Relaxed structures: WV3O8

Shear strain was applied to WV3O8 between [010] and [001]. The strain is the decrease of the right angle between them, in hundredths of a radian. Indices refer to the conventional cell of the ordered crystal (Pmmm). On the tetragonal axes of the simpler crystal in which V and W aren't told apart, [001] is of the type <110> and [010] is of the type <110>. Only the atoms relaxed in the strained cells.

WV3O8 (Pmmm), +2.25% shear strain between [010] and [001], spin-polarized, relaxed in PBE (VASP):
{"group": "P2/m", "cell": {"a": 6.574, "b": 2.865, "c": 6.666, "beta": 91.29}, "sites": [["O", "2m", 0.2072, 0, 0.504], ["O", "2m", 0.3015, 0, 0.9956], ["O", "2n", 0.0039, 0.5, 0.2014], ["O", "2n", 0.4946, 0.5, 0.2916], ["V", "1a", 0, 0, 0], ["V", "1e", 0.5, 0.5, 0], ["V", "1f", 0, 0.5, 0.5], ["W", "1g", 0.5, 0, 0.5]]}

WV3O8 (Pmmm), +4.5% shear strain between [010] and [001], spin-polarized, relaxed in PBE (VASP):
{"group": "P2/m", "cell": {"a": 6.576, "b": 2.865, "c": 6.667, "beta": 92.58}, "sites": [["O", "2m", 0.2074, 0, 0.5072], ["O", "2m", 0.3015, 0, 0.9918], ["O", "2n", 0.0072, 0.5, 0.2014], ["O", "2n", 0.4899, 0.5, 0.2914], ["V", "1a", 0, 0, 0], ["V", "1e", 0.5, 0.5, 0], ["V", "1f", 0, 0.5, 0.5], ["W", "1g", 0.5, 0, 0.5]]}

WV3O8 (Pmmm), +6.75% shear strain between [010] and [001], spin-polarized, relaxed in PBE (VASP):
{"group": "P2/m", "cell": {"a": 6.578, "b": 2.865, "c": 6.669, "beta": 93.87}, "sites": [["O", "2m", 0.2078, 0, 0.5104], ["O", "2m", 0.3014, 0, 0.9881], ["O", "2n", 0.0105, 0.5, 0.2014], ["O", "2n", 0.4852, 0.5, 0.2911], ["V", "1a", 0, 0, 0], ["V", "1e", 0.5, 0.5, 0], ["V", "1f", 0, 0.5, 0.5], ["W", "1g", 0.5, 0, 0.5]]}
